Relaxed structures: CoNiGeSi

Films of CoNiGeSi with (010) faces were cut to different thicknesses. Each has the bulk's composition, and bare surfaces. Indices refer to the conventional cell of the ordered crystal (Pmc21). The in-plane lattice was held at the bulk's, and all atoms relaxed.

The (010) surface of CoNiGeSi (Pmc21), 5.9 Å film, relaxed in PBE (Quantum ESPRESSO):
8
Lattice="5.2859 0 0 0 3.2645 0 0 0 18.1728" pbc="T T F"
Ni 2.703 0 6.808
Ge 4.338 1.632 7.136
Si 0.972 0 8.216
Co 2.559 1.632 8.776
Co 5.202 1.632 9.397
Si 3.615 0 9.956
Ge 1.695 1.632 11.037
Ni 0.06 0 11.365

The (010) surface of CoNiGeSi (Pmc21), 11.8 Å film, relaxed in PBE (Quantum ESPRESSO):
16
Lattice="5.2859 0 0 0 3.2645 0 0 0 24.0896" pbc="T T F"
Ni 2.733 0 6.809
Ge 4.368 1.632 7.142
Si 1.025 0 8.256
Co 2.61 1.632 8.784
Co 5.204 1.632 9.404
Si 3.612 0 10.078
Ge 1.631 1.632 10.991
Ni 5.246 0 11.675
Ni 2.603 0 12.415
Ge 4.274 1.632 13.098
Si 0.969 0 14.011
Co 2.561 1.632 14.686
Co 5.252 1.632 15.305
Si 3.668 0 15.834
Ge 1.725 1.632 16.948
Ni 0.09 0 17.281

The (010) surface of CoNiGeSi (Pmc21), 17.8 Å film, relaxed in PBE (Quantum ESPRESSO):
24
Lattice="5.2859 0 0 0 3.2645 0 0 0 30.0065" pbc="T T F"
Ni 2.746 0 6.818
Ge 4.38 1.632 7.149
Si 1.041 0 8.27
Co 2.622 1.632 8.792
Co 5.212 1.632 9.409
Si 3.618 0 10.096
Ge 1.639 1.632 11.003
Ni 5.258 0 11.68
Ni 2.614 0 12.423
Ge 4.291 1.632 13.112
Si 0.994 0 14.052
Co 2.586 1.632 14.691
Co 5.229 1.632 15.315
Si 3.637 0 15.955
Ge 1.648 1.632 16.894
Ni 5.257 0 17.584
Ni 2.615 0 18.326
Ge 4.282 1.632 19.004
Si 0.975 0 19.911
Co 2.57 1.632 20.597
Co 5.265 1.632 21.215
Si 3.684 0 21.737
Ge 1.737 1.632 22.858
Ni 0.103 0 23.189
